Crystal record: Fe3PtNi8 (C2/m)

The starting structure is that of Ni3Fe (Pm-3m), with 1/9 of the Ni replaced by Pt in one ordered arrangement.

How was it computed?
The geometry is from PBEsol (420 eV cutoff) under symmetry constraints. Single-point runs followed with r2SCAN. Values from the machine-learned potential MACE-MPA-0 follow a separate relaxation.

Computing times, on virtual CPUs of a shared Intel Xeon (Granite Rapids) server
Method | k-points | One run
PBEsol | 7×7×5 | 1.9 min on 12 CPUs
r2SCAN | 7×7×5 | 3.5 min on 6 CPUs
MACE-MPA-0 | n/a | under 1 s on 1 CPU
One run is the wall time to compute the 12-atom cell from scratch, at fixed geometry with those k-points, plus any analysis of its bands, orbitals and charges, which differs between methods.

The density of states is a broadened average over interpolated bands, and can be 20% or more from the value at the Fermi level itself. The spins were started parallel, and another order may lie lower.

Where are the atoms?
The crystal is monoclinic (C2/m). Its primitive cell in extended XYZ format, in Å:
12
Lattice="4.3426 -2.5088 0.0001 4.3426 2.5088 0.0001 0.0002 0 6.1159" pbc="T T T"
Fe 0 0 0
Fe 2.857 0 4.029
Fe 5.828 0 2.087
Ni 2.171 1.254 0
Ni 7.245 0 4.087
Ni 2.171 -1.254 0
Ni 5.078 1.272 4.043
Ni 1.441 0 2.029
Ni 5.078 -1.272 4.043
Ni 3.607 -1.272 2.073
Ni 3.607 1.272 2.073
Pt 4.343 0 0

What is known of its stability?
At 0 K, MACE-MPA-0 finds no imaginary vibration in a supercell of 48 atoms.

What does the calculation predict?
Property | Method and value
Formation energy (eV/atom) | PBEsol gives −0.094, MACE-MPA-0 gives −0.109
Spin moment per atom (μB) | PBEsol gives 1.19, r2SCAN gives 1.31
Volume per atom (Å³) | PBEsol gives 11.11, MACE-MPA-0 gives 11.65
Bulk modulus (GPa) | MACE-MPA-0 gives 216
Density of states within 0.4 eV of E_F (states/eV per atom) | PBEsol gives 0.87, r2SCAN gives 0.59

It has no band gap in PBEsol, and the states at the Fermi level are mainly Ni d and Fe d.